Relaxed structures: Nb5B2As

One point defect at a time was put into Nb5B2As: B vacancy; B interstitial; N interstitial. The perfect cell has 32 atoms. Its lattice was held, and the atoms relaxed.

Nb5B2As (Fmmm), relaxed in r2SCAN+SOC:
{"group": "Fmmm", "cell": {"a": 8.861, "b": 8.861, "c": 11.654}, "sites": [["As", "8f", 0.25, 0.25, 0.25], ["B", "8g", 0.1152, 0, 0], ["B", "8h", 0, 0.1148, 0.5], ["Nb", "8e", 0.25, 0.25, 0], ["Nb", "16m", 0, 0.1668, 0.1374], ["Nb", "16n", 0.1668, 0, 0.3625]]}

A neutral B vacancy in Nb5B2As (Fmmm), 32-atom cell, relaxed in r2SCAN:
{"group": "Cmm2", "cell": {"a": 8.861, "b": 11.653, "c": 8.861}, "sites": [["As", "4c", 0.25, 0.25, 0.0026], ["As", "4c", 0.25, 0.25, 0.4995], ["B", "2a", 0, 0, 0.6357], ["B", "2a", 0, 0, 0.8666], ["B", "2b", 0, 0.5, 0.3755], ["B", "4d", 0.1138, 0.5, 0.7504], ["B", "4d", 0.1179, 0, 0.2485], ["Nb", "4d", 0.2445, 0.5, 0.9993], ["Nb", "4d", 0.2493, 0, 0.5008], ["Nb", "4e", 0, 0.1354, 0.0815], ["Nb", "4e", 0, 0.1363, 0.416], ["Nb", "4e", 0, 0.3562, 0.9077], ["Nb", "4e", 0, 0.3628, 0.5832], ["Nb", "8f", 0.1648, 0.3631, 0.2517], ["Nb", "8f", 0.1678, 0.1365, 0.7505]]}

A neutral B vacancy in Nb5B2As (Fmmm), 32-atom cell, relaxed in PBEsol:
{"group": "Cmm2", "cell": {"a": 8.799, "b": 11.581, "c": 8.799}, "sites": [["As", "4c", 0.25, 0.25, 0.0026], ["As", "4c", 0.25, 0.25, 0.4993], ["B", "2a", 0, 0, 0.6355], ["B", "2a", 0, 0, 0.8667], ["B", "2b", 0, 0.5, 0.3759], ["B", "4d", 0.114, 0.5, 0.7503], ["B", "4d", 0.118, 0, 0.2486], ["Nb", "4d", 0.2445, 0.5, 0.9994], ["Nb", "4d", 0.2493, 0, 0.5008], ["Nb", "4e", 0, 0.1356, 0.0815], ["Nb", "4e", 0, 0.1364, 0.4162], ["Nb", "4e", 0, 0.3565, 0.9083], ["Nb", "4e", 0, 0.3626, 0.5829], ["Nb", "8f", 0.1649, 0.3631, 0.2513], ["Nb", "8f", 0.1681, 0.1366, 0.7506]]}

A neutral B vacancy in Nb5B2As (Fmmm), 32-atom cell, relaxed in r2SCAN+SOC:
{"group": "Cmm2", "cell": {"a": 8.861, "b": 11.654, "c": 8.861}, "sites": [["As", "4c", 0.25, 0.25, 0.0026], ["As", "4c", 0.25, 0.25, 0.4995], ["B", "2a", 0, 0, 0.6357], ["B", "2a", 0, 0, 0.8665], ["B", "2b", 0, 0.5, 0.3756], ["B", "4d", 0.1138, 0.5, 0.7504], ["B", "4d", 0.1179, 0, 0.2485], ["Nb", "4d", 0.2446, 0.5, 0.9993], ["Nb", "4d", 0.2493, 0, 0.5008], ["Nb", "4e", 0, 0.1354, 0.0815], ["Nb", "4e", 0, 0.1363, 0.416], ["Nb", "4e", 0, 0.3563, 0.9077], ["Nb", "4e", 0, 0.3628, 0.5833], ["Nb", "8f", 0.1648, 0.3631, 0.2517], ["Nb", "8f", 0.1678, 0.1366, 0.7505]]}

A neutral B interstitial in Nb5B2As (Fmmm), 32-atom cell, relaxed in r2SCAN:
33
Lattice="-3.1329 3.1329 5.8266 3.1329 -3.1329 5.8266 6.2658 6.2658 0" pbc="T T T"
Nb 2.111 1.051 1.573
Nb 4.198 5.23 1.58
As 0.061 -0.005 2.879
As 3.166 3.101 2.879
Nb 2.118 -1.029 4.236
Nb 4.191 1.044 4.236
Nb 1.08 2.082 4.223
Nb 5.157 4.27 4.25
Nb 2.165 5.12 4.244
Nb 4.307 7.262 4.244
B 3.908 -0.746 5.833
B 2.441 0.72 5.849
B -0.682 2.411 5.83
B 0.751 3.844 5.83
Nb 0.057 0.008 5.864
B 5.516 2.437 5.87
Nb 3.154 3.105 5.864
B 6.99 3.911 5.87
B 3.928 5.5 5.903
B 2.618 6.809 5.951
Nb 2.126 -1.058 7.44
Nb 4.22 1.035 7.44
Nb 1.067 2.094 7.44
Nb 2.094 5.173 7.443
Nb 4.254 7.334 7.443
Nb 5.241 4.187 7.518
As 0.058 0.029 8.744
As 3.133 3.104 8.744
Nb 3.843 5.584 9.859
Nb 2.127 1.035 10.063
B 5.231 4.196 10.307
Nb 3.209 3.175 11.597
Nb 6.252 6.219 11.597

A neutral B interstitial in Nb5B2As (Fmmm), 32-atom cell, relaxed in PBEsol:
33
Lattice="-3.1108 3.1108 5.7905 3.1108 -3.1108 5.7905 6.2215 6.2215 0" pbc="T T T"
Nb 2.096 1.043 1.565
Nb 4.172 5.189 1.574
As 0.064 -0.007 2.859
As 3.146 3.076 2.859
Nb 2.102 -1.021 4.211
Nb 4.16 1.037 4.211
Nb 1.075 2.064 4.198
Nb 5.123 4.238 4.227
Nb 2.152 5.072 4.215
Nb 4.288 7.209 4.215
B 3.883 -0.743 5.8
Nb 0.056 0.007 5.834
B 2.421 0.718 5.816
B -0.679 2.392 5.794
B 5.473 2.414 5.844
Nb 3.133 3.083 5.834
B 0.747 3.818 5.794
B 6.947 3.887 5.844
B 3.897 5.464 5.867
B 2.578 6.783 5.894
Nb 2.111 -1.05 7.399
Nb 4.19 1.028 7.399
Nb 1.06 2.079 7.398
Nb 2.081 5.141 7.395
Nb 4.22 7.28 7.395
Nb 5.205 4.156 7.488
As 0.054 0.027 8.699
As 3.113 3.086 8.699
Nb 3.807 5.554 9.799
Nb 2.112 1.028 10
B 5.205 4.156 10.176
Nb 3.188 3.155 11.523
Nb 6.206 6.173 11.523

A neutral B interstitial in Nb5B2As (Fmmm), 32-atom cell, relaxed in r2SCAN+SOC:
33
Lattice="-3.133 3.133 5.8272 3.133 -3.133 5.8272 6.2659 6.2659 0" pbc="T T T"
Nb 2.111 1.05 1.573
Nb 4.198 5.229 1.579
As 0.061 -0.004 2.879
As 3.166 3.101 2.879
Nb 2.118 -1.03 4.237
Nb 4.191 1.044 4.237
Nb 1.08 2.082 4.224
Nb 5.157 4.271 4.25
Nb 2.165 5.122 4.244
Nb 4.306 7.262 4.244
B 3.908 -0.747 5.833
B 2.441 0.721 5.85
B -0.683 2.411 5.83
B 0.751 3.845 5.83
Nb 0.057 0.008 5.864
B 5.517 2.438 5.87
Nb 3.154 3.105 5.864
B 6.99 3.911 5.87
B 3.928 5.499 5.905
B 2.621 6.807 5.954
Nb 2.126 -1.059 7.44
Nb 4.22 1.036 7.44
Nb 1.068 2.094 7.44
Nb 2.093 5.172 7.444
Nb 4.256 7.335 7.444
Nb 5.241 4.187 7.518
As 0.058 0.028 8.745
As 3.134 3.104 8.745
Nb 3.843 5.585 9.857
Nb 2.126 1.035 10.064
B 5.229 4.198 10.316
Nb 3.209 3.175 11.598
Nb 6.252 6.218 11.598

A neutral N interstitial in Nb5B2As (Fmmm), 32-atom cell, relaxed in r2SCAN:
{"group": "Amm2", "cell": {"a": 8.861, "b": 8.861, "c": 11.653}, "sites": [["As", "8f", 0.2474, 0.2477, 0.5001], ["B", "4c", 0.1111, 0, 0.2525], ["B", "4c", 0.3833, 0, 0.7499], ["B", "4d", 0, 0.1164, 0.7494], ["B", "4e", 0.5, 0.1116, 0.2483], ["N", "2b", 0.5, 0, 0.9992], ["Nb", "4c", 0.1615, 0, 0.8867], ["Nb", "4c", 0.1667, 0, 0.6132], ["Nb", "4c", 0.3296, 0, 0.1134], ["Nb", "4c", 0.3337, 0, 0.3868], ["Nb", "4d", 0, 0.1652, 0.1136], ["Nb", "4d", 0, 0.168, 0.388], ["Nb", "4e", 0.5, 0.163, 0.6128], ["Nb", "4e", 0.5, 0.1703, 0.8855], ["Nb", "8f", 0.2491, 0.2498, 0.75]]}

A neutral N interstitial in Nb5B2As (Fmmm), 32-atom cell, relaxed in PBEsol:
{"group": "Amm2", "cell": {"a": 8.799, "b": 8.799, "c": 11.581}, "sites": [["As", "8f", 0.2474, 0.2476, 0.5001], ["B", "4c", 0.1114, 0, 0.2526], ["B", "4c", 0.3829, 0, 0.7496], ["B", "4d", 0, 0.1166, 0.7495], ["B", "4e", 0.5, 0.1119, 0.2483], ["N", "2b", 0.5, 0, 0.9991], ["Nb", "4c", 0.1622, 0, 0.8869], ["Nb", "4c", 0.1669, 0, 0.6131], ["Nb", "4c", 0.3294, 0, 0.1133], ["Nb", "4c", 0.3335, 0, 0.3869], ["Nb", "4d", 0, 0.1654, 0.1134], ["Nb", "4d", 0, 0.1681, 0.3882], ["Nb", "4e", 0.5, 0.1637, 0.6127], ["Nb", "4e", 0.5, 0.1706, 0.8855], ["Nb", "8f", 0.249, 0.2498, 0.75]]}

A neutral N interstitial in Nb5B2As (Fmmm), 32-atom cell, relaxed in r2SCAN+SOC:
{"group": "Amm2", "cell": {"a": 8.861, "b": 8.861, "c": 11.654}, "sites": [["As", "8f", 0.2474, 0.2477, 0.5001], ["B", "4c", 0.1111, 0, 0.2525], ["B", "4c", 0.3832, 0, 0.7499], ["B", "4d", 0, 0.1164, 0.7494], ["B", "4e", 0.5, 0.1116, 0.2483], ["N", "2b", 0.5, 0, 0.9992], ["Nb", "4c", 0.1616, 0, 0.8867], ["Nb", "4c", 0.1667, 0, 0.6131], ["Nb", "4c", 0.3296, 0, 0.1134], ["Nb", "4c", 0.3337, 0, 0.3869], ["Nb", "4d", 0, 0.1652, 0.1136], ["Nb", "4d", 0, 0.168, 0.388], ["Nb", "4e", 0.5, 0.163, 0.6128], ["Nb", "4e", 0.5, 0.1703, 0.8854], ["Nb", "8f", 0.2491, 0.2498, 0.75]]}
